Relaxed structures: Ge2SeTe

In Ge2SeTe, every Ge atom was replaced by Cd, Sn or Pb. Each began in the structure of Ge2SeTe, and the atoms and the lattice relaxed within its symmetry.

Ge2SeTe (Pmn21), relaxed in r2SCAN+rVV10 (VASP):
{"group": "Pmn2_1", "cell": {"a": 3.971, "b": 11.303, "c": 4.641}, "sites": [["Ge", "2a", 0, 0.1207, 0.3884], ["Ge", "2a", 0, 0.6286, 0.0891], ["Se", "2a", 0, 0.9032, 0.5298], ["Te", "2a", 0, 0.3887, 0.9926]]}

Ge2SeTe (Pmn21), relaxed in rev-vdW-DF2 (VASP):
{"group": "Pmn2_1", "cell": {"a": 4.048, "b": 11.295, "c": 4.511}, "sites": [["Ge", "2a", 0, 0.1211, 0.3892], ["Ge", "2a", 0, 0.6328, 0.0891], ["Se", "2a", 0, 0.8986, 0.5132], ["Te", "2a", 0, 0.3887, 0.0086]]}

Ge2SeTe (Pmn21), relaxed in LDA (GPAW):
{"group": "Pmn2_1", "cell": {"a": 3.971, "b": 10.866, "c": 4.33}, "sites": [["Ge", "2a", 0, 0.1265, 0.3924], ["Ge", "2a", 0, 0.6413, 0.0852], ["Se", "2a", 0, 0.897, 0.5091], ["Te", "2a", 0, 0.3894, 0.0133]]}

Cd2SeTe (Pmmn), relaxed in r2SCAN+rVV10 (VASP):
{"group": "Pmmn", "origin": 2, "cell": {"a": 4.154, "b": 4.163, "c": 11.761}, "sites": [["Cd", "2a", 0.25, 0.25, 0.1163], ["Cd", "2a", 0.25, 0.25, 0.6416], ["Se", "2a", 0.25, 0.25, 0.8817], ["Te", "2a", 0.25, 0.25, 0.3704]]}

Cd2SeTe (started in Pmmn), relaxed in rev-vdW-DF2 (VASP):
{"group": "P4/nmm", "origin": 2, "cell": {"a": 4.17, "c": 11.848}, "sites": [["Cd", "2c", 0.25, 0.25, 0.3585], ["Cd", "2c", 0.25, 0.25, 0.8834], ["Se", "2c", 0.25, 0.25, 0.1186], ["Te", "2c", 0.25, 0.25, 0.6289]]}

Sn2SeTe (Pmn21), relaxed in r2SCAN+rVV10 (VASP):
{"group": "Pmn2_1", "cell": {"a": 4.269, "b": 11.833, "c": 4.726}, "sites": [["Se", "2a", 0, 0.8992, 0.5032], ["Sn", "2a", 0, 0.1259, 0.3828], ["Sn", "2a", 0, 0.6411, 0.0949], ["Te", "2a", 0, 0.3917, 0.0191]]}

Sn2SeTe (Pmn21), relaxed in rev-vdW-DF2 (VASP):
{"group": "Pmn2_1", "cell": {"a": 4.333, "b": 11.895, "c": 4.616}, "sites": [["Se", "2a", 0, 0.895, 0.4918], ["Sn", "2a", 0, 0.1246, 0.3909], ["Sn", "2a", 0, 0.6419, 0.088], ["Te", "2a", 0, 0.3911, 0.0293]]}

Pb2SeTe (Pmn21), relaxed in r2SCAN+rVV10 (VASP):
{"group": "Pmn2_1", "cell": {"a": 4.472, "b": 12.656, "c": 4.514}, "sites": [["Pb", "2a", 0, 0.1187, 0.2199], ["Pb", "2a", 0, 0.6343, 0.2513], ["Se", "2a", 0, 0.8773, 0.2693], ["Te", "2a", 0, 0.3745, 0.2595]]}

Pb2SeTe (Pmn21), relaxed in rev-vdW-DF2 (VASP):
{"group": "Pmn2_1", "cell": {"a": 4.488, "b": 12.701, "c": 4.509}, "sites": [["Pb", "2a", 0, 0.119, 0.2283], ["Pb", "2a", 0, 0.6345, 0.2511], ["Se", "2a", 0, 0.8774, 0.2635], ["Te", "2a", 0, 0.3751, 0.2571]]}

Pb2SeTe (Pmn21), relaxed in LDA (GPAW):
{"group": "Pmn2_1", "cell": {"a": 4.389, "b": 12.416, "c": 4.396}, "sites": [["Pb", "2a", 0, 0.119, 0.2346], ["Pb", "2a", 0, 0.6343, 0.2507], ["Se", "2a", 0, 0.877, 0.2593], ["Te", "2a", 0, 0.3748, 0.2553]]}

Sn2SeTe (Pmn21), held on the lattice of Ge2SeTe, relaxed in r2SCAN+rVV10 (VASP):
{"group": "Pmn2_1", "cell": {"a": 3.974, "b": 11.328, "c": 4.63}, "sites": [["Se", "2a", 0, 0.8959, 0.4912], ["Sn", "2a", 0, 0.1316, 0.3935], ["Sn", "2a", 0, 0.6499, 0.086], ["Te", "2a", 0, 0.3905, 0.0294]]}

Sn2SeTe (Pmn21), held on the lattice of Ge2SeTe, relaxed in rev-vdW-DF2 (VASP):
{"group": "Pmn2_1", "cell": {"a": 4.052, "b": 11.33, "c": 4.501}, "sites": [["Se", "2a", 0, 0.8908, 0.4896], ["Sn", "2a", 0, 0.1285, 0.4177], ["Sn", "2a", 0, 0.6497, 0.0649], ["Te", "2a", 0, 0.39, 0.0277]]}
